Crystal record: K2Sn4Se5S3 (P1)

K2Sn4Se5S3 was modelled from KSn2Se4 (Cm) by replacing 37.5% of the Se by S in an ordered pattern.

We optimised the atoms and lattice with plane-wave HSE06 in VASP. For comparison we relaxed it with r2SCAN (VASP) and the machine-learned potential PET-MAD-S 1.6.

Computing times, on virtual CPUs of a shared Intel Xeon server
Method | k-points | One run
HSE06 (VASP) | 2×2×2 | 6.9 min on 16 CPUs
r2SCAN (VASP) | 4×4×4 | 3.5 min on 16 CPUs
LC-ωPBE (VASP) | 2×2×2 | 5.4 min on 16 CPUs
PET-MAD-S 1.6 | n/a | under 1 s on 1 CPU
One run is the wall time to compute the 14-atom cell from scratch, at fixed geometry with those k-points, plus any analysis of its bands, orbitals and charges, which differs between methods. Semilocal runs correct the energies, forces and stresses of HSE06 (VASP) for a coarse k-mesh, and a single run's time leaves them out.

The formation energy's elemental references include the S8 molecule. The HSE06 k-mesh is coarse, which can put its gap about 0.1 eV off.

The crystal is triclinic (P1). Its primitive cell in extended XYZ format, in Å:
14
Lattice="3.3145 -9.4523 -0.0286 3.2356 9.4249 0.0199 -0.7907 0.0212 7.3972" pbc="T T T"
K 2.589 -6.545 7.222
K 3.262 6.425 0.154
Se 5.213 0.027 1.191
Se 2.529 -3.1 6.76
Se 2.122 -5.816 3.586
Se 2.119 5.874 3.747
Se 1.788 1.81 2.899
S 4.603 0.009 5.191
S 2.602 3.058 6.665
S 2.039 -1.901 2.832
Sn 3.56 -0.02 3.065
Sn 2.535 0.135 6.666
Sn 2.915 3.544 4.389
Sn 2.948 -3.53 4.376

At 0 K, PET-MAD-S 1.6 finds no imaginary vibration in a supercell of 28 atoms.

Property | HSE06 | r2SCAN | PET-MAD-S 1.6
Band gap (eV) | 2.26 | 1.76 | n/a
Formation energy (eV/atom) | −0.682 | −0.730 | −0.744
Volume per atom (Å³) | 32.66 | 32.16 | 32.03
Bulk modulus (GPa) | n/a | n/a | 17

In HSE06 the gap is indirect; the valence edge is mainly Se p, S p and Sn s; the conduction edge is mainly Sn s and Se p. LC-ωPBE typically makes a semiconductor's gap 4.5 eV too wide. The hybrid LC-ωPBE in the program VASP disagrees on the band gap, giving 7.01 eV.